Tetragonal Pb2ZnOsO6 from first principles

This crystal was built from Sr2ZnReO6 (I4/m) by replacing Sr by Pb, then replacing Re by Os.

Method
Structure relaxed by r2SCAN in the program VASP. Also run on that structure: OFR2 (VASP). Relaxed separately: PBEsol (Quantum ESPRESSO) and the machine-learned potential MACE-MPA-0.

Computing times, on virtual CPUs of a shared Intel Xeon server
Method | k-points | One run
r2SCAN (VASP) | 8×8×8 | not given
r2SCAN (GPAW) | 8×8×8 | 11 min on 8 CPUs
PBEsol (Quantum ESPRESSO) | 8×8×8 | not given
OFR2 (VASP) | 8×8×8 | not given
HSE06 (VASP) | 5×5×5 | not given
MACE-MPA-0 | n/a | under 1 s on 1 CPU
One run is the wall time to compute the 10-atom cell from scratch, at fixed geometry with those k-points, plus any analysis of its bands, orbitals and charges, which differs between methods.

A machine-learned potential finds that this structure, once disturbed, distorts and gains at least 6 meV per atom. r2SCAN tends to overstate a metal's moments. OFR2 is an orbital-free form of r2SCAN, made for metals, which takes the density's Laplacian in place of the kinetic energy density. The density of states is a broadened average over interpolated bands, and can be 20% or more from the value at the Fermi level itself. The spins were started parallel, and another order may lie lower.

Structure
data_Pb2ZnOsO6
_symmetry_space_group_name_H-M 'I4/m'
_symmetry_Int_Tables_number 87
_cell_length_a 5.559
_cell_length_b 5.559
_cell_length_c 8.161
_cell_angle_alpha 90
_cell_angle_beta 90
_cell_angle_gamma 90
loop_
_atom_site_label
_atom_site_fract_x
_atom_site_fract_y
_atom_site_fract_z
O1 0 0 0.2623
O2 0.2062 0.3128 0
Zn1 0 0 0
Pb1 0 0.5 0.25
Os1 0 0 0.5

Stability
At 0 K, MACE-MPA-0 finds it unstable, with imaginary vibration at the zone centre (down to 93i cm⁻¹).

Properties
Property | Method and value
Formation energy (eV/atom) | r2SCAN gives −1.266, PBEsol gives −1.171
Spin moment per atom (μB) | r2SCAN gives 0.20, PBEsol gives 0.15, OFR2 gives 0.19
Volume per atom (Å³) | r2SCAN gives 12.61, PBEsol gives 12.38, MACE-MPA-0 gives 13.05
Density of states at E_F (states/eV per atom) | r2SCAN gives 0.29, PBEsol gives 0.47, OFR2 gives 0.38

It has no band gap in r2SCAN, and the states at the Fermi level are mainly Os d and O p.